Relaxed structures: C10H4N2S2

Biaxial strain was applied to C10H4N2S2 in the (010) plane. Positive strain is tensile. The atoms and the rest of the lattice relaxed, so that the only stress is the imposed one.

C10H4N2S2 (P-1), relaxed in HSE06+D3 (VASP):
{"group": "P-1", "cell": {"a": 3.886, "b": 7.516, "c": 8.123, "alpha": 88.03, "beta": 85.75, "gamma": 79.84}, "sites": [["C", "2i", 0.2594, 0.0042, 0.8028], ["C", "2i", 0.368, 0.8292, 0.742], ["C", "2i", 0.391, 0.473, 0.2772], ["C", "2i", 0.4591, 0.3208, 0.1773], ["C", "2i", 0.4883, 0.5616, 0.5671], ["H", "2i", 0.2539, 0.6035, 0.2369], ["H", "2i", 0.3823, 0.317, 0.0524], ["N", "2i", 0.1674, 0.15, 0.8492], ["S", "2i", 0.2923, 0.7824, 0.5444]]}

C10H4N2S2 (P-1), relaxed in rVV10 (our DFT code):
{"group": "P-1", "cell": {"a": 3.771, "b": 7.413, "c": 8.032, "alpha": 86.62, "beta": 85.41, "gamma": 81.92}, "sites": [["C", "2i", 0.2512, 0.007, 0.8036], ["C", "2i", 0.3613, 0.832, 0.7438], ["C", "2i", 0.3972, 0.4735, 0.2722], ["C", "2i", 0.4673, 0.3211, 0.1722], ["C", "2i", 0.4864, 0.5614, 0.5673], ["H", "2i", 0.2608, 0.6054, 0.2292], ["H", "2i", 0.393, 0.3182, 0.0444], ["N", "2i", 0.1565, 0.154, 0.8493], ["S", "2i", 0.289, 0.787, 0.5392]]}

C10H4N2S2 (P-1), -1% biaxial strain in the (010) plane, relaxed in HSE06+D3 (VASP):
{"group": "P-1", "cell": {"a": 3.842, "b": 7.577, "c": 8.061, "alpha": 88.09, "beta": 85.45, "gamma": 79.29}, "sites": [["C", "2i", 0.2605, 0.0034, 0.8031], ["C", "2i", 0.3682, 0.8286, 0.7427], ["C", "2i", 0.3913, 0.4728, 0.2756], ["C", "2i", 0.4593, 0.321, 0.1755], ["C", "2i", 0.4883, 0.5615, 0.5674], ["H", "2i", 0.2544, 0.6031, 0.2348], ["H", "2i", 0.3827, 0.317, 0.0497], ["N", "2i", 0.1695, 0.1491, 0.8489], ["S", "2i", 0.2929, 0.7818, 0.5438]]}

C10H4N2S2 (P-1), -1% biaxial strain in the (010) plane, relaxed in rVV10 (our DFT code):
{"group": "P-1", "cell": {"a": 3.733, "b": 7.485, "c": 7.953, "alpha": 86.43, "beta": 85.41, "gamma": 81.25}, "sites": [["C", "2i", 0.2561, 0.0043, 0.804], ["C", "2i", 0.3653, 0.83, 0.7447], ["C", "2i", 0.3934, 0.4744, 0.2704], ["C", "2i", 0.4619, 0.3229, 0.1701], ["C", "2i", 0.4876, 0.561, 0.5676], ["H", "2i", 0.2562, 0.6061, 0.2267], ["H", "2i", 0.3855, 0.3203, 0.0413], ["N", "2i", 0.162, 0.1509, 0.8489], ["S", "2i", 0.2897, 0.786, 0.5385]]}

C10H4N2S2 (P-1), -1% biaxial strain in the (010) plane, relaxed in r2SCAN+D3(BJ) (our DFT code):
{"group": "P-1", "cell": {"a": 3.729, "b": 7.476, "c": 7.982, "alpha": 86.92, "beta": 85.04, "gamma": 81.18}, "sites": [["C", "2i", 0.2564, 0.0028, 0.8035], ["C", "2i", 0.365, 0.8287, 0.7438], ["C", "2i", 0.3956, 0.4743, 0.2724], ["C", "2i", 0.4644, 0.3231, 0.1722], ["C", "2i", 0.4872, 0.561, 0.5674], ["H", "2i", 0.2606, 0.6056, 0.2304], ["H", "2i", 0.3904, 0.32, 0.0446], ["N", "2i", 0.1637, 0.1486, 0.8488], ["S", "2i", 0.292, 0.7841, 0.5404]]}

C10H4N2S2 (P-1), -0.5% biaxial strain in the (010) plane, relaxed in HSE06+D3 (VASP):
{"group": "P-1", "cell": {"a": 3.861, "b": 7.537, "c": 8.102, "alpha": 88.2, "beta": 85.45, "gamma": 79.71}, "sites": [["C", "2i", 0.2576, 0.0049, 0.8029], ["C", "2i", 0.366, 0.8297, 0.7423], ["C", "2i", 0.3934, 0.4722, 0.2765], ["C", "2i", 0.4624, 0.3198, 0.1765], ["C", "2i", 0.4877, 0.5618, 0.5672], ["H", "2i", 0.257, 0.6025, 0.236], ["H", "2i", 0.387, 0.3156, 0.0512], ["N", "2i", 0.1661, 0.1508, 0.849], ["S", "2i", 0.2926, 0.7823, 0.5441]]}

C10H4N2S2 (P-1), -0.5% biaxial strain in the (010) plane, relaxed in rVV10 (our DFT code):
{"group": "P-1", "cell": {"a": 3.752, "b": 7.449, "c": 7.993, "alpha": 86.48, "beta": 85.42, "gamma": 81.55}, "sites": [["C", "2i", 0.2544, 0.0055, 0.8038], ["C", "2i", 0.3639, 0.8309, 0.7442], ["C", "2i", 0.3949, 0.4742, 0.2713], ["C", "2i", 0.4639, 0.3223, 0.1712], ["C", "2i", 0.4871, 0.5611, 0.5674], ["H", "2i", 0.258, 0.6061, 0.228], ["H", "2i", 0.3883, 0.3197, 0.0429], ["N", "2i", 0.1602, 0.1523, 0.8492], ["S", "2i", 0.2895, 0.7866, 0.5389]]}

C10H4N2S2 (P-1), -0.5% biaxial strain in the (010) plane, relaxed in r2SCAN+D3(BJ) (our DFT code):
{"group": "P-1", "cell": {"a": 3.748, "b": 7.441, "c": 8.022, "alpha": 87.03, "beta": 85.04, "gamma": 81.53}, "sites": [["C", "2i", 0.2538, 0.0042, 0.8032], ["C", "2i", 0.3632, 0.8298, 0.7432], ["C", "2i", 0.3976, 0.4738, 0.2733], ["C", "2i", 0.4671, 0.3221, 0.1733], ["C", "2i", 0.4867, 0.5612, 0.5672], ["H", "2i", 0.2631, 0.6051, 0.2316], ["H", "2i", 0.3942, 0.3187, 0.0463], ["N", "2i", 0.1605, 0.1502, 0.8489], ["S", "2i", 0.2918, 0.7846, 0.5406]]}

C10H4N2S2 (P-1), +0.5% biaxial strain in the (010) plane, relaxed in HSE06+D3 (VASP):
{"group": "P-1", "cell": {"a": 3.899, "b": 7.467, "c": 8.184, "alpha": 88.48, "beta": 85.44, "gamma": 80.37}, "sites": [["C", "2i", 0.2516, 0.0078, 0.8027], ["C", "2i", 0.3613, 0.8319, 0.7416], ["C", "2i", 0.3981, 0.4712, 0.2781], ["C", "2i", 0.469, 0.3178, 0.1783], ["C", "2i", 0.4863, 0.5622, 0.567], ["H", "2i", 0.2628, 0.6016, 0.2383], ["H", "2i", 0.3965, 0.3132, 0.0539], ["N", "2i", 0.1592, 0.1542, 0.8496], ["S", "2i", 0.2917, 0.7834, 0.5448]]}

C10H4N2S2 (P-1), +0.5% biaxial strain in the (010) plane, relaxed in rVV10 (our DFT code):
{"group": "P-1", "cell": {"a": 3.789, "b": 7.383, "c": 8.073, "alpha": 86.68, "beta": 85.41, "gamma": 82.1}, "sites": [["C", "2i", 0.2503, 0.0081, 0.8034], ["C", "2i", 0.3606, 0.8328, 0.7434], ["C", "2i", 0.3978, 0.4734, 0.2732], ["C", "2i", 0.4682, 0.3207, 0.1734], ["C", "2i", 0.4862, 0.5615, 0.5671], ["H", "2i", 0.2616, 0.6056, 0.2307], ["H", "2i", 0.3943, 0.3178, 0.0463], ["N", "2i", 0.1557, 0.1552, 0.8497], ["S", "2i", 0.2887, 0.7876, 0.5397]]}

C10H4N2S2 (P-1), +0.5% biaxial strain in the (010) plane, relaxed in r2SCAN+D3(BJ) (our DFT code):
{"group": "P-1", "cell": {"a": 3.785, "b": 7.379, "c": 8.103, "alpha": 87.31, "beta": 85.04, "gamma": 82.15}, "sites": [["C", "2i", 0.2483, 0.0069, 0.8026], ["C", "2i", 0.359, 0.8319, 0.7422], ["C", "2i", 0.4016, 0.4726, 0.2751], ["C", "2i", 0.4728, 0.32, 0.1755], ["C", "2i", 0.4854, 0.5617, 0.5669], ["H", "2i", 0.2679, 0.604, 0.234], ["H", "2i", 0.4023, 0.3161, 0.0494], ["N", "2i", 0.1539, 0.1532, 0.8491], ["S", "2i", 0.291, 0.7855, 0.5412]]}

C10H4N2S2 (P-1), +1% biaxial strain in the (010) plane, relaxed in HSE06+D3 (VASP):
{"group": "P-1", "cell": {"a": 3.918, "b": 7.438, "c": 8.225, "alpha": 88.64, "beta": 85.44, "gamma": 80.57}, "sites": [["C", "2i", 0.25, 0.0094, 0.8023], ["C", "2i", 0.3607, 0.8332, 0.741], ["C", "2i", 0.3979, 0.4703, 0.2794], ["C", "2i", 0.4692, 0.3164, 0.1798], ["C", "2i", 0.4862, 0.5625, 0.5667], ["H", "2i", 0.2623, 0.6007, 0.2399], ["H", "2i", 0.3967, 0.3113, 0.0561], ["N", "2i", 0.1567, 0.156, 0.8497], ["S", "2i", 0.291, 0.7839, 0.5452]]}

C10H4N2S2 (P-1), +1% biaxial strain in the (010) plane, relaxed in rVV10 (our DFT code):
{"group": "P-1", "cell": {"a": 3.808, "b": 7.352, "c": 8.113, "alpha": 86.78, "beta": 85.41, "gamma": 82.32}, "sites": [["C", "2i", 0.2486, 0.0093, 0.8032], ["C", "2i", 0.3592, 0.8336, 0.743], ["C", "2i", 0.3989, 0.4731, 0.2742], ["C", "2i", 0.4699, 0.32, 0.1746], ["C", "2i", 0.4858, 0.5616, 0.567], ["H", "2i", 0.2629, 0.6054, 0.2321], ["H", "2i", 0.3967, 0.317, 0.048], ["N", "2i", 0.1539, 0.1566, 0.85], ["S", "2i", 0.2883, 0.7881, 0.5402]]}

C10H4N2S2 (P-1), +1% biaxial strain in the (010) plane, relaxed in r2SCAN+D3(BJ) (our DFT code):
{"group": "P-1", "cell": {"a": 3.804, "b": 7.351, "c": 8.144, "alpha": 87.45, "beta": 85.03, "gamma": 82.38}, "sites": [["C", "2i", 0.2461, 0.0081, 0.8023], ["C", "2i", 0.3573, 0.8328, 0.7418], ["C", "2i", 0.4031, 0.4721, 0.276], ["C", "2i", 0.475, 0.3191, 0.1766], ["C", "2i", 0.4849, 0.5618, 0.5667], ["H", "2i", 0.2698, 0.6036, 0.2353], ["H", "2i", 0.4055, 0.3151, 0.0511], ["N", "2i", 0.1514, 0.1545, 0.8493], ["S", "2i", 0.2906, 0.7859, 0.5416]]}

C10H4N2S2 (P-1), +1% biaxial strain in the (010) plane, other dimensions held, relaxed in HSE06+D3 (VASP):
{"group": "P-1", "cell": {"a": 3.92, "b": 7.515, "c": 8.224, "alpha": 88.29, "beta": 85.45, "gamma": 79.73}, "sites": [["C", "2i", 0.2625, 0.0044, 0.8024], ["C", "2i", 0.3698, 0.8293, 0.7411], ["C", "2i", 0.3918, 0.4733, 0.28], ["C", "2i", 0.4591, 0.3211, 0.1804], ["C", "2i", 0.4886, 0.5615, 0.5667], ["H", "2i", 0.2567, 0.6041, 0.2409], ["H", "2i", 0.3834, 0.3177, 0.057], ["N", "2i", 0.1724, 0.1503, 0.8495], ["S", "2i", 0.2947, 0.7827, 0.5458]]}

C10H4N2S2 (P-1), +1% biaxial strain in the (010) plane, other dimensions held, relaxed in rVV10 (our DFT code):
{"group": "P-1", "cell": {"a": 3.809, "b": 7.413, "c": 8.113, "alpha": 86.59, "beta": 85.42, "gamma": 81.87}, "sites": [["C", "2i", 0.2534, 0.0061, 0.8025], ["C", "2i", 0.3626, 0.8314, 0.7425], ["C", "2i", 0.3966, 0.474, 0.2744], ["C", "2i", 0.466, 0.3219, 0.1751], ["C", "2i", 0.4868, 0.5611, 0.5668], ["H", "2i", 0.2608, 0.606, 0.2321], ["H", "2i", 0.3917, 0.3194, 0.0486], ["N", "2i", 0.1603, 0.1527, 0.8491], ["S", "2i", 0.2896, 0.7869, 0.54]]}

C10H4N2S2 (P-1), +1% biaxial strain in the (010) plane, other dimensions held, relaxed in r2SCAN+D3(BJ) (our DFT code):
{"group": "P-1", "cell": {"a": 3.805, "b": 7.407, "c": 8.144, "alpha": 87.11, "beta": 85.04, "gamma": 81.87}, "sites": [["C", "2i", 0.2545, 0.0046, 0.8017], ["C", "2i", 0.3635, 0.8302, 0.7413], ["C", "2i", 0.3983, 0.4738, 0.2766], ["C", "2i", 0.4675, 0.3219, 0.1774], ["C", "2i", 0.4867, 0.5612, 0.5666], ["H", "2i", 0.2649, 0.6052, 0.2359], ["H", "2i", 0.3955, 0.3186, 0.0522], ["N", "2i", 0.162, 0.1503, 0.8484], ["S", "2i", 0.2926, 0.7849, 0.5416]]}
